Crystal record: Sr2MgV2O8 (R-3m)

Sr2MgV2O8 was modelled from Sr3V2O8 (R-3m) by replacing 33.3% of the Sr by Mg in an ordered pattern.

Method
The geometry is from HSE06 (VASP, 520 eV cutoff) under symmetry constraints. Single-point runs followed with local-orbital PBEsol+U (SIESTA; U = 3.5 eV on V 3d). Values from r2SCAN (VASP) follow a separate relaxation.

Computing times, on virtual CPUs of a shared Intel Xeon server
Method | k-points | One run
HSE06 (VASP) | 3×3×3 | not given
r2SCAN (VASP) | 5×5×5 | not given
PBEsol+U (SIESTA) | 5×5×5 | 78 s on 4 CPUs
rSCAN (GPAW) | 5×5×5 | not given
MGGAC (VASP) | 5×5×5 | not given
DD-r2SCANH (VASP) | 3×3×3 | not given
HSE06+BSE (VASP) | 5×5×5 | not given
One run is the wall time to compute the 13-atom cell from scratch, at fixed geometry with those k-points, plus any analysis of its bands, orbitals and charges, which differs between methods. One run of DD-r2SCANH (VASP) leaves out the run for its permittivity. Semilocal runs correct the energies, forces and stresses of HSE06 (VASP) for a coarse k-mesh, and a single run's time leaves them out. The time of a method with +BSE in its name includes its semilocal bands and screening, but not the run whose gap it borrows.

A machine-learned potential finds that this structure, once disturbed, distorts and gains at least 100 meV per atom. The HSE06 k-mesh is coarse, which can put its gap about 0.05 eV off.

Structure
The crystal is trigonal (R-3m). Its primitive cell in POSCAR format:
Sr2MgV2O8
1.0
2.8195 4.8835 0
-2.8195 4.8835 0
0 -3.2557 6.3498
O V Mg Sr
8 2 1 2
Direct
0.3125 0.3125 0.9374
0.6875 0.6875 0.0626
0.7448 0.2378 0.7274
0.2552 0.7622 0.2726
0.7448 0.7448 0.7274
0.2552 0.2552 0.2726
0.2378 0.7448 0.7274
0.7622 0.2552 0.2726
0.3978 0.3978 0.1934
0.6022 0.6022 0.8066
0 0 0
0.193 0.193 0.5789
0.807 0.807 0.4211

Sr has 4 O at 2.28 to 2.52 Å; Mg has 6 O at 2.36 Å; V has 4 O at 1.63 to 1.73 Å.

Stability
At 0 K, PBEsol in the program Quantum ESPRESSO finds it unstable, with imaginary vibration at the zone centre (down to 91i cm⁻¹).

Properties
Method | Band gap (eV) | Formation energy (eV/atom) | Volume per atom (Å³) | Harmonic-mean electron mass (m_e)
HSE06 | 5.16 | −2.750 | 13.45 | n/a
r2SCAN | 3.88 | −2.906 | 13.44 | 2.098
PBEsol+U | 3.82 | n/a | n/a | 1.886

In HSE06 the gap is indirect; the valence edge is mainly O p. Excitons were added by the Bethe-Salpeter equation (HSE06+BSE, in VASP), on PBEsol bands moved rigidly to the gap of HSE06. In tests, such excitons' binding energies lay up to 35% above those of published calculations. The ions are held still. In a polar crystal their screening weakens the real binding, at times severalfold if it is well under 1 eV. The equation's k-mesh and limited bands can put its refractive index 5% off, or 10% near the absorption edge. HSE06's gap is often 1 to 3 eV too narrow in a wide-gap crystal, and about 1 eV in a thin film, which puts the excitons too low by as much, and an index up to 15% too high. In HSE06+BSE, the lowest direct exciton's binding energy is 1.86 eV, the lowest bright exciton's energy is 3.64 eV and the mean refractive index at 589 nm is 2.04. The binding energy counts from the smallest direct gap, and that exciton is dark or weak.